Relaxed structures: TiVGeSi3

A uniaxial stress strained TiVGeSi3 along [100]. Positive strain is tensile. Indices refer to the conventional cell of the ordered crystal (C2). The atoms and the rest of the lattice relaxed, so that the only stress is the imposed one.

TiVGeSi3 (C2), -1.2% uniaxial strain along [100], relaxed in PBE (VASP):
{"group": "C2", "cell": {"a": 4.702, "b": 8.252, "c": 4.878, "beta": 118.74}, "sites": [["Ge", "2b", 0, 0.5869, 0.5], ["Si", "2a", 0, 0.1652, 0], ["Si", "2a", 0, 0.8395, 0], ["Si", "2b", 0, 0.9102, 0.5], ["Ti", "2b", 0, 0.2507, 0.5], ["V", "2a", 0, 0.4976, 0]]}

TiVGeSi3 (C2), -2.4% uniaxial strain along [100], relaxed in PBE (VASP):
{"group": "C2", "cell": {"a": 4.644, "b": 8.263, "c": 4.874, "beta": 118.34}, "sites": [["Ge", "2b", 0, 0.5871, 0.5], ["Si", "2a", 0, 0.1642, 0], ["Si", "2a", 0, 0.8404, 0], ["Si", "2b", 0, 0.9099, 0.5], ["Ti", "2b", 0, 0.251, 0.5], ["V", "2a", 0, 0.4974, 0]]}

TiVGeSi3 (C2), -3.6% uniaxial strain along [100], relaxed in PBE (VASP):
{"group": "C2", "cell": {"a": 4.587, "b": 8.276, "c": 4.871, "beta": 117.95}, "sites": [["Ge", "2b", 0, 0.5874, 0.5], ["Si", "2a", 0, 0.1633, 0], ["Si", "2a", 0, 0.8412, 0], ["Si", "2b", 0, 0.9096, 0.5], ["Ti", "2b", 0, 0.2513, 0.5], ["V", "2a", 0, 0.4973, 0]]}

TiVGeSi3 (C2), -3.6% uniaxial strain along [100], other dimensions held, relaxed in PBE (VASP):
{"group": "C2", "cell": {"a": 4.587, "b": 8.243, "c": 4.841, "beta": 118.24}, "sites": [["Ge", "2b", 0, 0.5869, 0.5], ["Si", "2a", 0, 0.164, 0], ["Si", "2a", 0, 0.8407, 0], ["Si", "2b", 0, 0.9098, 0.5], ["Ti", "2b", 0, 0.2509, 0.5], ["V", "2a", 0, 0.4975, 0]]}
